Relaxed structures: Ti2NbGe6

Biaxial strain was applied to Ti2NbGe6 in the (010) plane. Positive strain is tensile. Indices refer to the conventional cell of the ordered crystal (C222). On the hexagonal axes of the simpler crystal in which Nb and Ti aren't told apart, (010) is of the type {10-10}. The atoms and the rest of the lattice relaxed, so that the only stress is the imposed one.

Ti2NbGe6 (C222), relaxed in TPSS (VASP):
{"group": "C222", "cell": {"a": 4.941, "b": 8.545, "c": 6.797}, "sites": [["Ge", "4h", 0, 0.1668, 0.5], ["Ge", "8l", 0.2454, 0.0837, 0.1644], ["Nb", "2c", 0, 0.5, 0.5], ["Ti", "4k", 0.25, 0.25, 0.8326]]}

Ti2NbGe6 (C222), -1% biaxial strain in the (010) plane, relaxed in r2SCAN (VASP):
{"group": "C222", "cell": {"a": 4.893, "b": 8.587, "c": 6.703}, "sites": [["Ge", "4h", 0, 0.1662, 0.5], ["Ge", "8l", 0.2445, 0.0833, 0.1647], ["Nb", "2c", 0, 0.5, 0.5], ["Ti", "4k", 0.25, 0.25, 0.8333]]}

Ti2NbGe6 (C222), -1% biaxial strain in the (010) plane, relaxed in PBE (ABINIT):
{"group": "C222", "cell": {"a": 4.927, "b": 8.647, "c": 6.757}, "sites": [["Ge", "4h", 0, 0.1666, 0.5], ["Ge", "8l", 0.2458, 0.0838, 0.1645], ["Nb", "2c", 0, 0.5, 0.5], ["Ti", "4k", 0.25, 0.25, 0.8332]]}

Ti2NbGe6 (C222), -1% biaxial strain in the (010) plane, relaxed in TPSS (VASP):
{"group": "C222", "cell": {"a": 4.891, "b": 8.58, "c": 6.729}, "sites": [["Ge", "4h", 0, 0.1666, 0.5], ["Ge", "8l", 0.2455, 0.084, 0.1641], ["Nb", "2c", 0, 0.5, 0.5], ["Ti", "4k", 0.25, 0.25, 0.833]]}

Ti2NbGe6 (C222), -2% biaxial strain in the (010) plane, relaxed in r2SCAN (VASP):
{"group": "C222", "cell": {"a": 4.844, "b": 8.625, "c": 6.635}, "sites": [["Ge", "4h", 0, 0.1659, 0.5], ["Ge", "8l", 0.2446, 0.0836, 0.1643], ["Nb", "2c", 0, 0.5, 0.5], ["Ti", "4k", 0.25, 0.25, 0.8337]]}

Ti2NbGe6 (C222), -2% biaxial strain in the (010) plane, relaxed in PBE (ABINIT):
{"group": "C222", "cell": {"a": 4.877, "b": 8.687, "c": 6.688}, "sites": [["Ge", "4h", 0, 0.1663, 0.5], ["Ge", "8l", 0.2459, 0.0841, 0.1641], ["Nb", "2c", 0, 0.5, 0.5], ["Ti", "4k", 0.25, 0.25, 0.8337]]}

Ti2NbGe6 (C222), -2% biaxial strain in the (010) plane, relaxed in TPSS (VASP):
{"group": "C222", "cell": {"a": 4.842, "b": 8.618, "c": 6.661}, "sites": [["Ge", "4h", 0, 0.1664, 0.5], ["Ge", "8l", 0.2456, 0.0843, 0.1637], ["Nb", "2c", 0, 0.5, 0.5], ["Ti", "4k", 0.25, 0.25, 0.8335]]}

Ti2NbGe6 (C222), -3% biaxial strain in the (010) plane, relaxed in r2SCAN (VASP):
{"group": "C222", "cell": {"a": 4.794, "b": 8.664, "c": 6.567}, "sites": [["Ge", "4h", 0, 0.1657, 0.5], ["Ge", "8l", 0.2448, 0.0838, 0.1638], ["Nb", "2c", 0, 0.5, 0.5], ["Ti", "4k", 0.25, 0.25, 0.8342]]}

Ti2NbGe6 (C222), -3% biaxial strain in the (010) plane, relaxed in PBE (ABINIT):
{"group": "C222", "cell": {"a": 4.828, "b": 8.729, "c": 6.62}, "sites": [["Ge", "4h", 0, 0.1661, 0.5], ["Ge", "8l", 0.2461, 0.0844, 0.1637], ["Nb", "2c", 0, 0.5, 0.5], ["Ti", "4k", 0.25, 0.25, 0.8342]]}

Ti2NbGe6 (C222), -3% biaxial strain in the (010) plane, relaxed in TPSS (VASP):
{"group": "C222", "cell": {"a": 4.792, "b": 8.657, "c": 6.593}, "sites": [["Ge", "4h", 0, 0.1663, 0.5], ["Ge", "8l", 0.2457, 0.0846, 0.1633], ["Nb", "2c", 0, 0.5, 0.5], ["Ti", "4k", 0.25, 0.25, 0.834]]}

Ti2NbGe6 (C222), -3% biaxial strain in the (010) plane, other dimensions held, relaxed in r2SCAN (VASP):
{"group": "C222", "cell": {"a": 4.794, "b": 8.548, "c": 6.567}, "sites": [["Ge", "4h", 0, 0.1658, 0.5], ["Ge", "8l", 0.2445, 0.0836, 0.1639], ["Nb", "2c", 0, 0.5, 0.5], ["Ti", "4k", 0.25, 0.25, 0.8337]]}

Ti2NbGe6 (C222), -3% biaxial strain in the (010) plane, other dimensions held, relaxed in PBE (ABINIT):
{"group": "C222", "cell": {"a": 4.828, "b": 8.609, "c": 6.62}, "sites": [["Ge", "4h", 0, 0.1663, 0.5], ["Ge", "8l", 0.2457, 0.0841, 0.1638], ["Nb", "2c", 0, 0.5, 0.5], ["Ti", "4k", 0.25, 0.25, 0.8337]]}

Ti2NbGe6 (C222), -3% biaxial strain in the (010) plane, other dimensions held, relaxed in TPSS (VASP):
{"group": "C222", "cell": {"a": 4.792, "b": 8.545, "c": 6.593}, "sites": [["Ge", "4h", 0, 0.1664, 0.5], ["Ge", "8l", 0.2454, 0.0843, 0.1634], ["Nb", "2c", 0, 0.5, 0.5], ["Ti", "4k", 0.25, 0.25, 0.8335]]}
